Relaxed structures: VIr

A uniaxial stress strained VIr along [100]. Positive strain is tensile. The atoms and the rest of the lattice relaxed, so that the only stress is the imposed one.

VIr (Cmmm), relaxed in HSEsol (our DFT code):
{"group": "Cmmm", "cell": {"a": 5.636, "b": 6.658, "c": 2.806}, "sites": [["Ir", "4j", 0, 0.2827, 0.5], ["V", "4g", 0.2007, 0, 0]]}

VIr (Cmmm), -0.5% uniaxial strain along [100], relaxed in r2SCAN (our DFT code):
{"group": "Cmmm", "cell": {"a": 5.715, "b": 6.745, "c": 2.813}, "sites": [["Ir", "4j", 0, 0.2831, 0.5], ["V", "4g", 0.2033, 0, 0]]}

VIr (Cmmm), -0.5% uniaxial strain along [100], relaxed in PBEsol (our DFT code):
{"group": "Cmmm", "cell": {"a": 5.736, "b": 6.69, "c": 2.783}, "sites": [["Ir", "4j", 0, 0.2841, 0.5], ["V", "4g", 0.2041, 0, 0]]}

VIr (Cmmm), -0.5% uniaxial strain along [100], relaxed in SG4 (VASP):
{"group": "Cmmm", "cell": {"a": 5.737, "b": 6.695, "c": 2.785}, "sites": [["Ir", "4j", 0, 0.284, 0.5], ["V", "4g", 0.2047, 0, 0]]}

VIr (Cmmm), -0.5% uniaxial strain along [100], relaxed in HSE06 (our DFT code):
{"group": "Cmmm", "cell": {"a": 5.64, "b": 6.718, "c": 2.828}, "sites": [["Ir", "4j", 0, 0.2824, 0.5], ["V", "4g", 0.2013, 0, 0]]}

VIr (Cmmm), -0.5% uniaxial strain along [100], relaxed in HSEsol (our DFT code):
{"group": "Cmmm", "cell": {"a": 5.608, "b": 6.671, "c": 2.808}, "sites": [["Ir", "4j", 0, 0.2825, 0.5], ["V", "4g", 0.2013, 0, 0]]}

VIr (Cmmm), -1% uniaxial strain along [100], relaxed in r2SCAN (our DFT code):
{"group": "Cmmm", "cell": {"a": 5.686, "b": 6.761, "c": 2.815}, "sites": [["Ir", "4j", 0, 0.2827, 0.5], ["V", "4g", 0.2038, 0, 0]]}

VIr (Cmmm), -1% uniaxial strain along [100], relaxed in PBEsol (our DFT code):
{"group": "Cmmm", "cell": {"a": 5.707, "b": 6.709, "c": 2.785}, "sites": [["Ir", "4j", 0, 0.2837, 0.5], ["V", "4g", 0.2045, 0, 0]]}

VIr (Cmmm), -1% uniaxial strain along [100], relaxed in SG4 (VASP):
{"group": "Cmmm", "cell": {"a": 5.708, "b": 6.713, "c": 2.787}, "sites": [["Ir", "4j", 0, 0.2836, 0.5], ["V", "4g", 0.2051, 0, 0]]}

VIr (Cmmm), -1% uniaxial strain along [100], relaxed in HSE06 (our DFT code):
{"group": "Cmmm", "cell": {"a": 5.612, "b": 6.733, "c": 2.83}, "sites": [["Ir", "4j", 0, 0.2822, 0.5], ["V", "4g", 0.2019, 0, 0]]}

VIr (Cmmm), -1% uniaxial strain along [100], relaxed in HSEsol (our DFT code):
{"group": "Cmmm", "cell": {"a": 5.58, "b": 6.686, "c": 2.81}, "sites": [["Ir", "4j", 0, 0.2823, 0.5], ["V", "4g", 0.2019, 0, 0]]}

VIr (Cmmm), -1.5% uniaxial strain along [100], relaxed in r2SCAN (our DFT code):
{"group": "Cmmm", "cell": {"a": 5.657, "b": 6.779, "c": 2.817}, "sites": [["Ir", "4j", 0, 0.2824, 0.5], ["V", "4g", 0.2043, 0, 0]]}

VIr (Cmmm), -1.5% uniaxial strain along [100], relaxed in PBEsol (our DFT code):
{"group": "Cmmm", "cell": {"a": 5.678, "b": 6.728, "c": 2.787}, "sites": [["Ir", "4j", 0, 0.2833, 0.5], ["V", "4g", 0.205, 0, 0]]}

VIr (Cmmm), -1.5% uniaxial strain along [100], relaxed in SG4 (VASP):
{"group": "Cmmm", "cell": {"a": 5.679, "b": 6.732, "c": 2.789}, "sites": [["Ir", "4j", 0, 0.2832, 0.5], ["V", "4g", 0.2055, 0, 0]]}

VIr (Cmmm), -1.5% uniaxial strain along [100], relaxed in HSE06 (our DFT code):
{"group": "Cmmm", "cell": {"a": 5.583, "b": 6.748, "c": 2.832}, "sites": [["Ir", "4j", 0, 0.282, 0.5], ["V", "4g", 0.2025, 0, 0]]}

VIr (Cmmm), -1.5% uniaxial strain along [100], relaxed in HSEsol (our DFT code):
{"group": "Cmmm", "cell": {"a": 5.552, "b": 6.701, "c": 2.811}, "sites": [["Ir", "4j", 0, 0.2821, 0.5], ["V", "4g", 0.2025, 0, 0]]}

VIr (Cmmm), -1.5% uniaxial strain along [100], relaxed in LDA (SIESTA):
{"group": "Cmmm", "cell": {"a": 5.647, "b": 6.684, "c": 2.767}, "sites": [["Ir", "4j", 0, 0.2833, 0.5], ["V", "4g", 0.2049, 0, 0]]}

VIr (Cmmm), -1.5% uniaxial strain along [100], other dimensions held, relaxed in r2SCAN (our DFT code):
{"group": "Cmmm", "cell": {"a": 5.657, "b": 6.728, "c": 2.81}, "sites": [["Ir", "4j", 0, 0.2828, 0.5], ["V", "4g", 0.2039, 0, 0]]}

VIr (Cmmm), -1.5% uniaxial strain along [100], other dimensions held, relaxed in PBEsol (our DFT code):
{"group": "Cmmm", "cell": {"a": 5.678, "b": 6.672, "c": 2.78}, "sites": [["Ir", "4j", 0, 0.2837, 0.5], ["V", "4g", 0.2046, 0, 0]]}

VIr (Cmmm), -1.5% uniaxial strain along [100], other dimensions held, relaxed in SG4 (VASP):
{"group": "Cmmm", "cell": {"a": 5.679, "b": 6.675, "c": 2.782}, "sites": [["Ir", "4j", 0, 0.2836, 0.5], ["V", "4g", 0.2051, 0, 0]]}

VIr (Cmmm), -1.5% uniaxial strain along [100], other dimensions held, relaxed in HSE06 (our DFT code):
{"group": "Cmmm", "cell": {"a": 5.583, "b": 6.706, "c": 2.826}, "sites": [["Ir", "4j", 0, 0.2822, 0.5], ["V", "4g", 0.2022, 0, 0]]}

VIr (Cmmm), -1.5% uniaxial strain along [100], other dimensions held, relaxed in HSEsol (our DFT code):
{"group": "Cmmm", "cell": {"a": 5.552, "b": 6.656, "c": 2.806}, "sites": [["Ir", "4j", 0, 0.2823, 0.5], ["V", "4g", 0.2022, 0, 0]]}
